Crystal record: MgVSe2 (C2/m)

MgVSe2 was derived from MgVO2 (R-3m) by replacing O by Se.

How was it computed?
We optimised the atoms and lattice with plane-wave PBEsol in our DFT code, keeping the symmetry. We then ran LDA+U (Quantum ESPRESSO; U = 3.75 eV on V 3d with atomic projectors) on the result. For comparison we relaxed it with the hybrid HSE06 (VASP).

Computing times, on virtual CPUs of a shared AMD EPYC server
Method | k-points | One run
PBEsol (our DFT code) | 7×5×4 | 65 s on 1 CPU
LDA+U (Quantum ESPRESSO) | 7×5×4 | not given
r2SCAN (VASP) | 7×5×4 | not given
MS-PBEl (VASP) | 7×5×4 | not given
Hartree-Fock (VASP) | 4×3×3 | not given
HSE06 (VASP) | 4×3×3 | not given
PBEsol+DMFT (w2dynamics) | 10×10×10 | not given
One run is the wall time to compute the 8-atom cell from scratch, at fixed geometry with those k-points, plus any analysis of its bands, orbitals and charges, which differs between methods. Semilocal runs correct the energies, forces and stresses of HSE06 (VASP) for a coarse k-mesh, and a single run's time leaves them out. DMFT's k-points and times are for primitive cells, which can have fewer atoms, and one run covers its bands and all the iterations of its loop.

The HSE06 k-mesh is coarse, which can put its gap about 0.1 eV off. Bulk MgVSe2 was computed with one antiparallel order, which can lower its symmetry. At its relaxed geometry under PBEsol, the parallel order ends about 130 meV per magnetic atom higher, and no other order was tried.

Where are the atoms?
The crystal is monoclinic (C2/m). Its 8-atom cell in extended XYZ format, in Å:
8
Lattice="1.8942 3.2808 0 -5.4924 3.171 0.0491 -1.87 1.0796 6.2645" pbc="T T T"
Se -5.534 3.195 4.659
Se -1.828 1.056 1.655
Se -1.841 3.25 4.634
Se -3.628 4.282 1.679
Mg 0 0 0
Mg -1.799 3.226 0.025
V 0.012 2.18 3.132
V -3.681 2.125 3.157

Mg has 6 Se at 2.68 to 2.71 Å; V has 6 Se at 2.61 Å.

What is known of its stability?
At 0 K, PBEsol finds it unstable, with imaginary vibration at the zone centre (down to 36i cm⁻¹), though r2SCAN in the program VASP finds no imaginary vibration at the zone centre.

What does the calculation predict?
Band gap (eV): PBEsol gives 0.00, HSE06 gives 2.50, LDA+U gives 1.15
Formation energy (eV/atom): PBEsol gives −0.809, HSE06 gives −1.386
Volume per atom (Å³): PBEsol gives 18.76, HSE06 gives 19.67
Bulk modulus (GPa): PBEsol gives 77

It has no band gap in PBEsol. Hartree-Fock typically makes a semiconductor's gap 5.9 eV too wide. Hartree-Fock in the program VASP disagrees on the band gap, giving 9.41 eV. Dynamical mean-field theory (PBEsol+DMFT in w2dynamics; U = 5.8 eV and J = 0.64 eV on V d; a static U of 3 eV on Se p) describes the paramagnet at 600 K. Such results depend on U and J, and a gap is typically 0.6 eV off. The paramagnet is an insulator, whose states are 84% V d just below the gap and 71% just above. It has a gap of about 1.8 eV and unscreened d moments of up to 3.0 μB.